Monoclinic Pd2Ni2AuIn5 from first principles

The starting structure is that of Ni2In3 (P-3m1), with 1/6 of the In replaced by Au and 1/2 of the Ni replaced by Pd in one ordered arrangement.

Structure relaxed by PBEsol in the program VASP. Relaxed separately: the machine-learned potential PET-OMat-S.

Computing times, on virtual CPUs of a shared server
Method | k-points | One run
PBEsol (VASP) | 6×7×4 | 2 min on 4 CPUs
LAK (VASP) | 6×7×4 | 6.6 min on 16 CPUs
PET-OMat-S | n/a | under 1 s on 1 CPU
One run is the wall time to compute the 10-atom cell from scratch, at fixed geometry with those k-points, plus any analysis of its bands, orbitals and charges, which differs between methods.

The density of states is a broadened average over interpolated bands, and can be 20% or more from the value at the Fermi level itself. The properties listed below are for a state with no moment on Ni.

The crystal is monoclinic, Pm (No. 6), with a = 5.381 Å, b = 4.392 Å, c = 7.705 Å, β = 90.1°. Its sites are Ni 1a (0.847, 0, 0.673), 1b (0.864, 1/2, 0.167); Pd 1b (0.153, 1/2, 0.837), 1a (0.168, 0, 0.326); In 1b (0.653, 1/2, 0.821), 1a (0.341, 0, 0.660), 1a (0.973, 0, 0.001), 1a (0.670, 0, 0.347), 1b (0.369, 1/2, 0.168); Au 1b (0.964, 1/2, 0.500).

At 0 K, PET-OMat-S finds no imaginary vibration in a supercell of 40 atoms.

Formation energy (eV/atom): PBEsol gives −0.292, PET-OMat-S gives −0.275
Bulk modulus (GPa): PET-OMat-S gives 94
Density of states within 0.4 eV of E_F (states/eV per atom): PBEsol gives 0.42